Relaxed structures: Fe2PtPd3Ni2

In Fe2PtPd3Ni2, every Ni atom was replaced by Rh or Ir. Each began in the structure of Fe2PtPd3Ni2, and the atoms and the lattice relaxed within its symmetry.

Fe2PtPd3Ni2 (Pmmm), spin-polarized, relaxed in PBEsol (VASP):
{"group": "Pmmm", "cell": {"a": 3.69, "b": 3.727, "c": 7.563}, "sites": [["Fe", "2q", 0, 0, 0.2499], ["Ni", "1b", 0.5, 0, 0], ["Ni", "1g", 0, 0.5, 0.5], ["Pd", "1e", 0, 0.5, 0], ["Pd", "2t", 0.5, 0.5, 0.2491], ["Pt", "1d", 0.5, 0, 0.5]]}

Fe2PtPd3Rh2 (Pmmm), spin-polarized, relaxed in PBEsol (VASP):
{"group": "Pmmm", "cell": {"a": 3.807, "b": 3.831, "c": 7.543}, "sites": [["Fe", "2q", 0, 0, 0.2499], ["Pd", "1e", 0, 0.5, 0], ["Pd", "2t", 0.5, 0.5, 0.2494], ["Pt", "1d", 0.5, 0, 0.5], ["Rh", "1b", 0.5, 0, 0], ["Rh", "1g", 0, 0.5, 0.5]]}

Fe2PtPd3Ir2 (Pmmm), held on the lattice of Fe2PtPd3Ni2, spin-polarized, relaxed in r2SCAN (VASP):
{"group": "Pmmm", "cell": {"a": 3.719, "b": 3.761, "c": 7.644}, "sites": [["Fe", "2q", 0, 0, 0.2493], ["Ir", "1b", 0.5, 0, 0], ["Ir", "1g", 0, 0.5, 0.5], ["Pd", "1e", 0, 0.5, 0], ["Pd", "2t", 0.5, 0.5, 0.249], ["Pt", "1d", 0.5, 0, 0.5]]}

Fe2PtPd3Ir2 (Pmmm), held on the lattice of Fe2PtPd3Ni2, spin-polarized, relaxed in PBEsol (VASP):
{"group": "Pmmm", "cell": {"a": 3.69, "b": 3.727, "c": 7.563}, "sites": [["Fe", "2q", 0, 0, 0.2489], ["Ir", "1b", 0.5, 0, 0], ["Ir", "1g", 0, 0.5, 0.5], ["Pd", "1e", 0, 0.5, 0], ["Pd", "2t", 0.5, 0.5, 0.2496], ["Pt", "1d", 0.5, 0, 0.5]]}
